Relaxed structures: Pb4SnS4Te

In Pb4SnS4Te, every Pb atom was replaced by Ge, Cd or Hg. Each began in the structure of Pb4SnS4Te, and the atoms and the lattice relaxed within its symmetry.

Pb4SnS4Te (R3m), relaxed in PBEsol (VASP):
{"group": "R3m", "cell": {"a": 4.227, "c": 51.697}, "sites": [["Pb", "3a", 0, 0, 0.0043], ["Pb", "3a", 0, 0, 0.1984], ["Pb", "3a", 0, 0, 0.4023], ["Pb", "3a", 0, 0, 0.8004], ["S", "3a", 0, 0, 0.1014], ["S", "3a", 0, 0, 0.4997], ["S", "3a", 0, 0, 0.7032], ["S", "3a", 0, 0, 0.898], ["Sn", "3a", 0, 0, 0.5942], ["Te", "3a", 0, 0, 0.2981]]}

Pb4SnS4Te (R3m), relaxed in r2SCAN+rVV10 (VASP):
{"group": "R3m", "cell": {"a": 4.253, "c": 51.939}, "sites": [["Pb", "3a", 0, 0, 0.1995], ["Pb", "3a", 0, 0, 0.5976], ["Pb", "3a", 0, 0, 0.8015], ["Pb", "3a", 0, 0, 0.9956], ["S", "3a", 0, 0, 0.1022], ["S", "3a", 0, 0, 0.2968], ["S", "3a", 0, 0, 0.5004], ["S", "3a", 0, 0, 0.8986], ["Sn", "3a", 0, 0, 0.4057], ["Te", "3a", 0, 0, 0.7019]]}

Pb4SnS4Te (R3m), relaxed in rev-vdW-DF2 (CP2K):
{"group": "R3m", "cell": {"a": 4.318, "c": 52.844}, "sites": [["Pb", "3a", 0, 0, 0.0045], ["Pb", "3a", 0, 0, 0.1982], ["Pb", "3a", 0, 0, 0.4024], ["Pb", "3a", 0, 0, 0.8003], ["S", "3a", 0, 0, 0.1014], ["S", "3a", 0, 0, 0.4994], ["S", "3a", 0, 0, 0.7033], ["S", "3a", 0, 0, 0.8976], ["Sn", "3a", 0, 0, 0.5944], ["Te", "3a", 0, 0, 0.2985]]}

Ge4SnS4Te (R3m), relaxed in rev-vdW-DF2 (CP2K):
{"group": "R3m", "cell": {"a": 3.973, "c": 51.6}, "sites": [["Ge", "3a", 0, 0, 0.0056], ["Ge", "3a", 0, 0, 0.191], ["Ge", "3a", 0, 0, 0.4005], ["Ge", "3a", 0, 0, 0.7957], ["S", "3a", 0, 0, 0.1047], ["S", "3a", 0, 0, 0.5001], ["S", "3a", 0, 0, 0.7094], ["S", "3a", 0, 0, 0.895], ["Sn", "3a", 0, 0, 0.5909], ["Te", "3a", 0, 0, 0.3072]]}

Cd4SnS4Te (R3m), unstable to distortion according to a learned potential, relaxed in rev-vdW-DF2 (CP2K):
{"group": "R3m", "cell": {"a": 4.033, "c": 49.47}, "sites": [["Cd", "3a", 0, 0, 0.009], ["Cd", "3a", 0, 0, 0.1949], ["Cd", "3a", 0, 0, 0.4045], ["Cd", "3a", 0, 0, 0.7997], ["S", "3a", 0, 0, 0.101], ["S", "3a", 0, 0, 0.4971], ["S", "3a", 0, 0, 0.7048], ["S", "3a", 0, 0, 0.8921], ["Sn", "3a", 0, 0, 0.5945], ["Te", "3a", 0, 0, 0.3025]]}

Hg4SnS4Te (R3m), unstable to distortion according to a learned potential, relaxed in r2SCAN+rVV10 (VASP):
{"group": "R3m", "cell": {"a": 4.014, "c": 48.842}, "sites": [["Hg", "3a", 0, 0, 0.0086], ["Hg", "3a", 0, 0, 0.1939], ["Hg", "3a", 0, 0, 0.4041], ["Hg", "3a", 0, 0, 0.7988], ["S", "3a", 0, 0, 0.1013], ["S", "3a", 0, 0, 0.4992], ["S", "3a", 0, 0, 0.7034], ["S", "3a", 0, 0, 0.8968], ["Sn", "3a", 0, 0, 0.5945], ["Te", "3a", 0, 0, 0.2995]]}

Hg4SnS4Te (R3m), unstable to distortion according to a learned potential, relaxed in rev-vdW-DF2 (CP2K):
{"group": "R3m", "cell": {"a": 4.076, "c": 49.396}, "sites": [["Hg", "3a", 0, 0, 0.0091], ["Hg", "3a", 0, 0, 0.1938], ["Hg", "3a", 0, 0, 0.4045], ["Hg", "3a", 0, 0, 0.7989], ["S", "3a", 0, 0, 0.1013], ["S", "3a", 0, 0, 0.4989], ["S", "3a", 0, 0, 0.7035], ["S", "3a", 0, 0, 0.8955], ["Sn", "3a", 0, 0, 0.5944], ["Te", "3a", 0, 0, 0.3003]]}

Hg4SnS4Te (R3m), held on the lattice of Pb4SnS4Te, relaxed in PBEsol (VASP):
{"group": "R3m", "cell": {"a": 4.227, "c": 51.689}, "sites": [["Hg", "3a", 0, 0, 0.0028], ["Hg", "3a", 0, 0, 0.1848], ["Hg", "3a", 0, 0, 0.3892], ["Hg", "3a", 0, 0, 0.7822], ["S", "3a", 0, 0, 0.1068], ["S", "3a", 0, 0, 0.5099], ["S", "3a", 0, 0, 0.7063], ["S", "3a", 0, 0, 0.9103], ["Sn", "3a", 0, 0, 0.6004], ["Te", "3a", 0, 0, 0.3073]]}

Hg4SnS4Te (R3m), held on the lattice of Pb4SnS4Te, relaxed in rev-vdW-DF2 (CP2K):
{"group": "R3m", "cell": {"a": 4.317, "c": 52.85}, "sites": [["Hg", "3a", 0, 0, 0.2116], ["Hg", "3a", 0, 0, 0.6073], ["Hg", "3a", 0, 0, 0.815], ["Hg", "3a", 0, 0, 0.9995], ["S", "3a", 0, 0, 0.0984], ["S", "3a", 0, 0, 0.2863], ["S", "3a", 0, 0, 0.4931], ["S", "3a", 0, 0, 0.8896], ["Sn", "3a", 0, 0, 0.4082], ["Te", "3a", 0, 0, 0.6909]]}
